Relaxed structures: LaPdBi2

Films of LaPdBi2 were cut with (100) or (101) faces. Each has the bulk's composition, and bare surfaces. Indices refer to the conventional cell of the ordered crystal (P4/nmm). The in-plane lattice was held at the bulk's, and all atoms relaxed.

LaPdBi2 (P4/nmm), relaxed in PBEsol:
{"group": "P4/nmm", "origin": 2, "cell": {"a": 4.651, "c": 9.75}, "sites": [["Bi", "2b", 0.25, 0.75, 0.5], ["Bi", "2c", 0.25, 0.25, 0.1594], ["La", "2c", 0.25, 0.25, 0.767], ["Pd", "2a", 0.25, 0.75, 0]]}

LaPdBi2 (P4/nmm), relaxed in r2SCAN+SOC:
{"group": "P4/nmm", "origin": 2, "cell": {"a": 4.709, "c": 9.925}, "sites": [["Bi", "2b", 0.25, 0.75, 0.5], ["Bi", "2c", 0.25, 0.25, 0.1559], ["La", "2c", 0.25, 0.25, 0.7663], ["Pd", "2a", 0.25, 0.75, 0]]}

The (100) surface of LaPdBi2 (P4/nmm), 9.3 Å film, relaxed in r2SCAN:
16
Lattice="4.6984 0 0 0 10.0116 0 0 0 19.9848" pbc="T T F"
Bi 0 1.193 5.956
Bi 2.349 4.984 6.587
La 0 7.797 6.674
Pd 2.349 10 6.771
Pd 0 0.024 8.54
La 2.349 2.289 8.612
Bi 0 5.097 8.628
Bi 2.349 8.444 9.044
Bi 0 1.567 10.941
Bi 2.349 4.915 11.357
La 0 7.722 11.373
Pd 2.349 9.988 11.445
Pd 0 0.012 13.213
La 2.349 2.215 13.311
Bi 0 5.028 13.398
Bi 2.349 8.818 14.028

The (100) surface of LaPdBi2 (P4/nmm), 9.3 Å film, relaxed in PBEsol:
16
Lattice="4.6511 0 0 0 9.7494 0 0 0 19.9848" pbc="T T F"
Bi 0 1.316 6.053
Bi 2.326 4.851 6.646
La 0 7.623 6.647
Pd 2.326 0.006 6.777
Pd 0 0.041 8.563
La 2.326 2.239 8.703
Bi 0 4.972 8.706
Bi 2.326 8.172 9.017
Bi 0 1.578 10.968
Bi 2.326 4.777 11.279
La 0 7.511 11.282
Pd 2.326 9.709 11.422
Pd 0 9.744 13.208
La 2.326 2.126 13.338
Bi 0 4.899 13.339
Bi 2.326 8.433 13.932

The (100) surface of LaPdBi2 (P4/nmm), 9.3 Å film, relaxed in r2SCAN+SOC:
16
Lattice="4.7088 0 0 0 9.9256 0 0 0 19.9848" pbc="T T F"
Bi 0 1.18 5.918
Bi 2.354 4.929 6.546
La 0 7.704 6.702
Pd 2.354 9.912 6.766
Pd 0 0.04 8.533
La 2.354 2.261 8.625
Bi 0 5.009 8.646
Bi 2.354 8.34 9.049
Bi 0 1.586 10.936
Bi 2.354 4.916 11.338
La 0 7.664 11.36
Pd 2.354 9.885 11.452
Pd 0 0.014 13.219
La 2.354 2.221 13.283
Bi 0 4.997 13.439
Bi 2.354 8.745 14.066

The (101) surface of LaPdBi2 (P4/nmm), 8.4 Å film, relaxed in r2SCAN:
16
Lattice="11.0589 0 0 0 4.6984 0 0 0 20.64" pbc="T T F"
Bi 9.123 0 6.282
Bi 4.213 0 7.146
Pd 9.854 2.349 7.466
La 7.005 2.349 8.115
La 0.955 0 8.24
Pd 9.081 0 9.129
Bi 3.6 2.349 9.063
Bi 10.376 2.349 10.13
Bi 6.593 0 10.51
Pd 7.889 2.349 11.511
Bi 2.311 0 11.577
La 4.956 2.349 12.4
La 9.965 0 12.525
Pd 7.115 0 13.174
Bi 1.698 2.349 13.494
Bi 7.847 2.349 14.358

The (101) surface of LaPdBi2 (P4/nmm), 8.4 Å film, relaxed in PBEsol:
16
Lattice="10.802 0 0 0 4.6511 0 0 0 20.64" pbc="T T F"
Bi 8.827 0 6.337
Bi 4.197 0 7.266
Pd 9.654 2.326 7.488
La 0.946 0 8.199
La 6.829 2.326 8.182
Pd 8.856 0 9.166
Bi 3.48 2.326 9.181
Bi 10.214 2.326 10.134
Bi 6.361 0 10.506
Bi 2.293 0 11.459
Pd 7.72 2.326 11.474
La 4.827 2.326 12.441
La 9.747 0 12.458
Pd 6.922 0 13.152
Bi 1.577 2.326 13.374
Bi 7.749 2.326 14.303

The (101) surface of LaPdBi2 (P4/nmm), 8.4 Å film, relaxed in r2SCAN+SOC:
16
Lattice="10.9861 0 0 0 4.7088 0 0 0 20.64" pbc="T T F"
Bi 9.071 0 6.247
Bi 4.204 0 7.098
Pd 9.794 2.354 7.463
La 6.967 2.354 8.151
La 0.954 0 8.277
Bi 3.548 2.354 9.044
Pd 9.006 0 9.106
Bi 10.338 2.354 10.144
Bi 6.52 0 10.496
Pd 7.852 2.354 11.534
Bi 2.324 0 11.596
La 4.918 2.354 12.363
La 9.891 0 12.489
Pd 7.064 0 13.177
Bi 1.667 2.354 13.542
Bi 7.787 2.354 14.393
